Relaxed structures: In2NP

Films of In2NP with (11-20) faces were cut to different thicknesses. Each has the bulk's composition, and bare surfaces. Indices refer to the conventional cell of the ordered crystal (P3m1). The in-plane lattice was held at the bulk's, and all atoms relaxed.

In2NP (P3m1), relaxed in PBE (SIESTA):
{"group": "P3m1", "cell": {"a": 3.909, "c": 6.485}, "sites": [["In", "1a", 0, 0, 0.5381], ["In", "1c", "2/3", "1/3", 0.9712], ["N", "1a", 0, 0, 0.8789], ["P", "1c", "2/3", "1/3", 0.3718]]}

The (11-20) surface of In2NP (P3m1), 3.8 Å film, relaxed in PBE (SIESTA):
8
Lattice="6.4851 0 0 0 6.77 0 0 0 14.9091" pbc="T T F"
P 4.12 5.505 5.935
N 0.963 3.528 6.977
In 6.412 5.353 6.998
In 3.031 3.667 7.289
In 3.031 0.282 7.62
N 0.963 0.143 7.932
In 6.412 1.968 7.911
P 4.12 2.12 8.974

The (11-20) surface of In2NP (P3m1), 5.7 Å film, relaxed in PBE (SIESTA):
12
Lattice="6.4851 0 0 0 6.77 0 0 0 16.8183" pbc="T T F"
P 4.05 5.874 6.033
In 2.984 3.658 6.628
N 0.886 3.408 6.657
In 6.416 5.306 6.822
In 0.313 2.149 8.409
P 4.149 2.205 8.409
In 3.112 6.617 8.409
N 0.849 6.694 8.409
In 6.416 5.306 9.996
N 0.886 3.408 10.161
In 2.984 3.658 10.19
P 4.05 5.874 10.785

The (11-20) surface of In2NP (P3m1), 7.6 Å film, relaxed in PBE (SIESTA):
16
Lattice="6.4851 0 0 0 6.77 0 0 0 18.7274" pbc="T T F"
P 4.059 5.806 5.864
In 2.986 3.697 6.738
N 0.891 3.492 6.845
In 6.327 5.348 6.948
In 3.065 6.678 8.124
In 0.278 2.153 8.423
N 0.846 6.724 8.367
P 4.117 2.208 8.46
In 0.278 5.538 10.305
P 4.117 5.593 10.267
N 0.846 3.339 10.36
In 3.065 3.293 10.604
In 6.327 1.963 11.78
N 0.891 0.107 11.882
In 2.986 0.312 11.989
P 4.059 2.421 12.864

The (11-20) surface of In2NP (P3m1), 9.5 Å film, relaxed in PBEsol (VASP):
20
Lattice="6.3775 0 0 0 6.6134 0 0 0 20.6365" pbc="T T F"
P 3.978 5.747 5.958
In 2.892 3.646 6.671
N 0.863 3.453 6.964
In 6.166 5.231 7.067
In 2.991 6.513 8.217
P 4.066 2.152 8.272
In 0.257 2.111 8.506
N 0.818 6.567 8.491
N 0.859 3.224 10.318
In 3.04 3.205 10.318
In 0.294 5.4 10.318
P 4.043 5.51 10.318
In 0.257 2.111 12.13
N 0.818 6.567 12.146
P 4.066 2.152 12.365
In 2.991 6.513 12.419
In 6.166 5.231 13.57
N 0.863 3.453 13.673
In 2.892 3.646 13.965
P 3.978 5.747 14.678

The (11-20) surface of In2NP (P3m1), 9.5 Å film, relaxed in PBE (SIESTA):
20
Lattice="6.4851 0 0 0 6.77 0 0 0 20.6365" pbc="T T F"
P 4.046 5.87 5.879
In 2.936 3.728 6.601
N 0.857 3.508 6.836
In 6.293 5.352 6.989
P 4.126 2.206 8.236
In 3.058 6.672 8.172
N 0.835 6.729 8.448
In 0.259 2.177 8.459
N 0.87 3.31 10.318
In 3.098 3.288 10.318
In 0.285 5.547 10.318
P 4.102 5.638 10.318
In 0.259 2.177 12.177
N 0.835 6.729 12.189
P 4.126 2.206 12.4
In 3.058 6.672 12.464
In 6.293 5.352 13.648
N 0.857 3.508 13.8
In 2.936 3.728 14.036
P 4.046 5.87 14.758
